Relaxed structures: SrHfAs6

In SrHfAs6, every As atom was replaced by P or Sb. Each began in the structure of SrHfAs6, and the atoms and the lattice relaxed within its symmetry.

SrHfP6 (Cm), held on the lattice of SrHfAs6, relaxed in PBE (VASP):
{"group": "Cm", "cell": {"a": 9.274, "b": 7.776, "c": 5.323, "beta": 108.18}, "sites": [["Hf", "2a", 0.2727, 0.5, 0.5878], ["P", "2a", 0.0045, 0.5, 0.8302], ["P", "2a", 0.0114, 0.5, 0.2469], ["P", "4b", 0.158, 0.2727, 0.8247], ["P", "4b", 0.3523, 0.3531, 0.1783], ["Sr", "2a", 0.1908, 0, 0.3292]]}
